Crystal record: MgCu9Sn2 (R-3m)

The starting structure is a calculated one from the Alexandria database (agm003537916).

Method
The geometry is from r2SCAN (our DFT code, 500 eV cutoff) under symmetry constraints. Values from PBEsol (our DFT code), the machine-learned potential SevenNet-0 and the hybrid HSE06 (our DFT code) follow a separate relaxation.

Computing times, on virtual CPUs of a shared AMD EPYC server
Method | k-points | One run
r2SCAN (our DFT code) | 8×8×8 | 2.2 min on 1 CPU
r2SCAN (VASP) | 8×8×8 | not given
PBEsol (our DFT code) | 8×8×8 | 82 s on 1 CPU
SCAN (VASP) | 8×8×8 | not given
HSE06 (our DFT code) | 8×8×8 | 76 s on 16 CPUs
SevenNet-0 | n/a | under 1 s on 1 CPU
One run is the wall time to compute the 12-atom cell from scratch, at fixed geometry with those k-points, plus any analysis of its bands, orbitals and charges, which differs between methods.

HSE06 tends to make a metal's bands too wide and its moments too large, so a GGA is often nearer to measurement. The density of states is a broadened average over interpolated bands, and can be 20% or more from the value at the Fermi level itself.

Structure
data_MgCu9Sn2
_symmetry_space_group_name_H-M 'R-3m'
_symmetry_Int_Tables_number 166
_cell_length_a 4.979
_cell_length_b 4.979
_cell_length_c 23.919
_cell_angle_alpha 90
_cell_angle_beta 90
_cell_angle_gamma 120
loop_
_atom_site_label
_atom_site_fract_x
_atom_site_fract_y
_atom_site_fract_z
Mg1 0 0 0
Cu1 0 0 0.5
Cu2 0 0 0.3337
Cu3 0.5014 0.0029 0.0833
Sn1 0 0 0.1377

Properties
Property | Method and value
Formation energy (eV/atom) | r2SCAN gives 0.025, PBEsol gives −0.015, SevenNet-0 gives −0.003, HSE06 gives −0.011
Bulk modulus (GPa) | PBEsol gives 120, SevenNet-0 gives 101
Density of states within 0.4 eV of E_F (states/eV per atom) | r2SCAN gives 0.33, PBEsol gives 0.35, HSE06 gives 0.27

Stability
At 0 K, PBEsol finds no imaginary vibration at the zone centre. In r2SCAN it is unstable against its elements.